Crystal record: Mo2HfVN4 (R3m)

Mo2HfVN4 was derived from Cr2HfVN4 (R3m; itself made from HfN by substitution) by replacing Cr by Mo.

PBEsol: plane-wave DFT (VASP), gave the structure
SevenNet-l3i5: machine-learned potential, relaxed for itself
r2SCAN: meta-GGA DFT (VASP), at the PBEsol geometry

Computing times, on virtual CPUs of a shared Intel Xeon server
Method | k-points | One run
PBEsol (VASP) | 13×13×13 | not given
r2SCAN (VASP) | 13×13×13 | not given
SevenNet-l3i5 | n/a | under 1 s on 1 CPU
PBEsol+DMFT (w2dynamics) | 12×12×12 | 31 min on 8 CPUs
One run is the wall time to compute the 8-atom cell from scratch, at fixed geometry with those k-points, plus any analysis of its bands, orbitals and charges, which differs between methods. DMFT's k-points and times are for primitive cells, which can have fewer atoms, and one run covers its bands and all the iterations of its loop.

A machine-learned potential finds that this structure, once disturbed, distorts and gains at least 50 meV per atom. The density of states is a broadened average over interpolated bands, and can be 20% or more from the value at the Fermi level itself. The spins were started parallel, and another order may lie lower.

Trigonal, R3m (No. 160, hexagonal axes), with a = 3.092 Å, c = 29.162 Å
N 3a (0, 0, 0.6229), 3a (0, 0, 0.8812), 3a (0, 0, 0.1305), 3a (0, 0, 0.3751)
V 3a (0, 0, 0.2403)
Mo 3a (0, 0, 0.5047), 3a (0, 0, 0.7470)
Hf 3a (0, 0, 0.9984)

Formation energy (eV/atom): PBEsol gives −0.926, SevenNet-l3i5 gives −0.796
Spin moment per atom (μB): PBEsol gives 0.06, r2SCAN gives 0.11
Volume per atom (Å³): PBEsol gives 10.06, SevenNet-l3i5 gives 10.22
Density of states at E_F (states/eV per atom): PBEsol gives 0.51, r2SCAN gives 0.32

It has no band gap in PBEsol, and the states at the Fermi level are mainly Mo d and V d. Dynamical mean-field theory (PBEsol+DMFT in w2dynamics; U = 3.7 eV and J = 0.53 eV on Mo d; U = 5.8 eV and J = 0.64 eV on V d; a static U of 6 eV on N p) describes the paramagnet at 600 K. Such results depend on U and J, and some true Mott insulators stay metals. The paramagnet is a Fermi liquid. It has a mass enhancement of 1.3 and no large unscreened d moment.

At 0 K, SevenNet-l3i5 finds it unstable, with imaginary vibration at the zone centre (down to 128i cm⁻¹).